Crystal record: CsEuGa4H4 (P2/m)

The starting structure is that of BaGa2H2 (P-3m1), with Ba replaced by equal parts of Cs and Eu in one ordered arrangement.

Method
The DFT code relaxed the cell in PBEsol, with the DFT code's soft PAW datasets, plane waves to 420 eV, Gaussian smearing of 0.1 eV. A copy was also relaxed with the machine-learned potential PET-OMat-S.

Computing times, on virtual CPUs of a shared Intel Xeon (Granite Rapids) server
Method | k-points | One run
PBEsol | 6×8×4 | 2.6 min on 2 CPUs
r2SCAN | 6×8×4 | 2.4 min on 4 CPUs
PET-OMat-S | n/a | under 1 s on 1 CPU
One run is the wall time to compute the 10-atom cell from scratch, at fixed geometry with those k-points, plus any analysis of its bands, orbitals and charges, which differs between methods.

The density of states is a broadened average over interpolated bands, and can be 20% or more from the value at the Fermi level itself. PBEsol: Without U the 4f levels lie too near the Fermi level. Bulk CsEuGa4H4 was computed with parallel spins. At its relaxed geometry under PBEsol, the lower of two antiparallel starts ends within 15 meV per magnetic atom, so the true order is left open.

Structure
The crystal is monoclinic (P2/m). Its primitive cell in extended XYZ format, in Å:
10
Lattice="5.1335 0 -0.0037 0 4.3095 0 -0.0052 0 7.6818" pbc="T T T"
H 4.288 0 5.475
H 0.547 2.155 6.695
H 4.581 2.155 0.983
H 0.84 0 2.203
Ga 2.64 0 5.174
Ga 2.231 2.155 6.468
Ga 2.897 2.155 1.21
Ga 2.488 0 2.504
Cs -0.003 2.155 3.841
Eu 0 0 0

Properties
Formation energy (eV/atom): PBEsol gives −0.283, PET-OMat-S gives −0.242
Spin moment per atom (μB): PBEsol gives 0.67
Volume per atom (Å³): PBEsol gives 16.99, PET-OMat-S gives 18.49
Bulk modulus (GPa): PET-OMat-S gives 31
Density of states at E_F (states/eV per atom): PBEsol gives 0.40

It has no band gap in PBEsol, and the states at the Fermi level are mainly Eu f.

Stability
At 0 K, PET-OMat-S finds a vibration that is very soft or unstable.